Relaxed structures: WMo2S4TeSe

Biaxial strain was applied to a sheet of WMo2S4TeSe in its plane. Positive strain is tensile. Only the atoms relaxed in the strained cells.

A sheet of WMo2S4TeSe, -3% biaxial strain in its plane, relaxed in PBEsol (VASP):
9
Lattice="8.2096 -0.0097 0 -0.5926 3.0722 0 0 0 16.5465" pbc="T T F"
Se 4.117 2.387 6.482
S 1.732 0.334 6.642
S 7.053 1.361 6.738
Mo 2.328 2.042 8.194
W 0.033 0.006 8.271
Mo 5.257 1.014 8.253
S 1.817 0.35 9.796
S 4.049 2.374 9.774
Te 7.016 1.353 10.265

A sheet of WMo2S4TeSe, -1.5% biaxial strain in its plane, relaxed in PBEsol (VASP):
9
Lattice="8.3365 -0.0098 0 -0.6018 3.1197 0 0 0 16.5465" pbc="T T F"
Se 4.178 2.424 6.5
S 1.76 0.34 6.658
S 7.163 1.382 6.761
Mo 2.362 2.074 8.196
W 0.041 0.008 8.272
Mo 5.333 1.029 8.252
S 1.845 0.356 9.78
S 4.111 2.411 9.756
Te 7.125 1.374 10.24

A sheet of WMo2S4TeSe, +1.5% biaxial strain in its plane, relaxed in PBEsol (VASP):
9
Lattice="8.5904 -0.0101 0 -0.6201 3.2147 0 0 0 16.5465" pbc="T T F"
Se 4.298 2.496 6.533
S 1.819 0.351 6.688
S 7.382 1.424 6.805
Mo 2.431 2.136 8.199
W 0.056 0.011 8.271
Mo 5.485 1.058 8.25
S 4.235 2.484 9.723
S 1.899 0.366 9.752
Te 7.346 1.417 10.193

A sheet of WMo2S4TeSe, +3% biaxial strain in its plane, relaxed in PBEsol (VASP):
9
Lattice="8.7174 -0.0103 0 -0.6292 3.2622 0 0 0 16.5465" pbc="T T F"
Se 4.358 2.532 6.548
S 1.849 0.357 6.702
S 7.492 1.445 6.826
Mo 5.56 1.072 8.249
Mo 2.466 2.167 8.202
W 0.064 0.012 8.27
S 1.926 0.372 9.739
S 4.296 2.52 9.708
Te 7.458 1.439 10.17
